Crystal record: Cu3Ag3Sn2 (P4mm)

Cu3Ag3Sn2 was built from Cu3In3Sn2 (Cmm2; itself made from In by substitution) by replacing In by Ag.

Our DFT code relaxed the cell in r2SCAN, with our DFT code's soft PAW datasets, plane waves to 500 eV, Gaussian smearing of 0.1 eV. A copy was also relaxed with PBE (our DFT code) and the machine-learned potential PET-OMAD-S.

Computing times, on virtual CPUs of a shared Intel Xeon (Granite Rapids) server
Method | k-points | One run
r2SCAN (our DFT code) | 11×11×2 | 2.7 min on 2 CPUs
PBE (our DFT code) | 11×11×2 | 2 min on 1 CPU
r2SCAN+rVV10 (VASP) | 11×11×2 | not given
PET-OMAD-S | n/a | under 1 s on 1 CPU
One run is the wall time to compute the 8-atom cell from scratch, at fixed geometry with those k-points, plus any analysis of its bands, orbitals and charges, which differs between methods.

The cell's proportions changed by 29% as it relaxed. A machine-learned potential finds that this structure, once disturbed, distorts and gains at least 9 meV per atom. The density of states is a broadened average over interpolated bands, and can be 20% or more from the value at the Fermi level itself.

Method | Formation energy (eV/atom) | Volume per atom (Å³) | Density of states at E_F (states/eV per atom)
r2SCAN | 0.134 | 16.78 | 0.31
PBE | 0.081 | 17.40 | 0.34
PET-OMAD-S | 0.068 | 16.28 | n/a

It has no band gap in r2SCAN. With 15×15×3 k-points in place of 11×11×2, r2SCAN gives a density of states at E_F of 0.27 states/eV per atom.

At 0 K, PET-OMAD-S finds almost no stiffness against one strain. In r2SCAN it is unstable against its elements.

The crystal is tetragonal (P4mm). Its primitive cell in JSON:
{"lattice_angstrom": [[2.3243, -2.3243, 0.0], [2.3243, 2.3243, 0.0], [0.0, 0.0, 12.4274]], "species": ["Cu", "Cu", "Cu", "Ag", "Ag", "Ag", "Sn", "Sn"], "fractional": [[0.5, 0.5, 0.1173], [0.5, 0.5, 0.3707], [0.5, 0.5, 0.898], [0.0, 0.0, 0.0074], [0.0, 0.0, 0.4808], [0.5, 0.5, 0.6118], [0.0, 0.0, 0.2449], [0.0, 0.0, 0.7691]]}